Relaxed structures: Sr2MgMoO6

A uniaxial stress strained Sr2MgMoO6 along [100]. Positive strain is tensile. The atoms and the rest of the lattice relaxed, so that the only stress is the imposed one.

Sr2MgMoO6 (I4/m), -2.4% uniaxial strain along [100], relaxed in PBEsol:
{"group": "C2/m", "cell": {"a": 7.743, "b": 8.011, "c": 5.4, "beta": 134.15}, "sites": [["Mg", "2b", 0, 0.5, 0], ["Mo", "2a", 0, 0, 0], ["O", "4g", 0, 0.2404, 0], ["O", "4i", 0.1969, 0, 0.9088], ["O", "4i", 0.2167, 0.5, 0.5183], ["Sr", "4h", 0, 0.2505, 0.5]]}

Sr2MgMoO6 (I4/m), -1.2% uniaxial strain along [100], relaxed in PBEsol:
{"group": "C2/m", "cell": {"a": 7.783, "b": 7.979, "c": 5.466, "beta": 134.58}, "sites": [["Mg", "2b", 0, 0.5, 0], ["Mo", "2a", 0, 0, 0], ["O", "4g", 0, 0.2408, 0], ["O", "4i", 0.1984, 0, 0.9135], ["O", "4i", 0.2175, 0.5, 0.5183], ["Sr", "4h", 0, 0.2502, 0.5]]}

Sr2MgMoO6 (I4/m), +1.2% uniaxial strain along [100], relaxed in PBEsol:
{"group": "C2/m", "cell": {"a": 7.861, "b": 7.919, "c": 5.521, "beta": 134.59}, "sites": [["Mg", "2b", 0, 0.5, 0], ["Mo", "2a", 0, 0, 0], ["O", "4g", 0, 0.2416, 0], ["O", "4i", 0.2001, 0, 0.9189], ["O", "4i", 0.2211, 0.5, 0.5201], ["Sr", "4h", 0, 0.2502, 0.5]]}

Sr2MgMoO6 (I4/m), +2.4% uniaxial strain along [100], relaxed in PBEsol:
{"group": "C2/m", "cell": {"a": 7.899, "b": 7.891, "c": 5.511, "beta": 134.18}, "sites": [["Mg", "2b", 0, 0.5, 0], ["Mo", "2a", 0, 0, 0], ["O", "4g", 0, 0.242, 0], ["O", "4i", 0.2002, 0, 0.9193], ["O", "4i", 0.2238, 0.5, 0.5217], ["Sr", "4h", 0, 0.2502, 0.5]]}

Sr2MgMoO6 (I4/m), +2.4% uniaxial strain along [100], other dimensions held, relaxed in PBEsol:
{"group": "C2/m", "cell": {"a": 7.919, "b": 7.948, "c": 5.532, "beta": 134.32}, "sites": [["Mg", "2b", 0, 0.5, 0], ["Mo", "2a", 0, 0, 0], ["O", "4g", 0, 0.2412, 0], ["O", "4i", 0.1992, 0, 0.9184], ["O", "4i", 0.2231, 0.5, 0.5221], ["Sr", "4h", 0, 0.2502, 0.5]]}
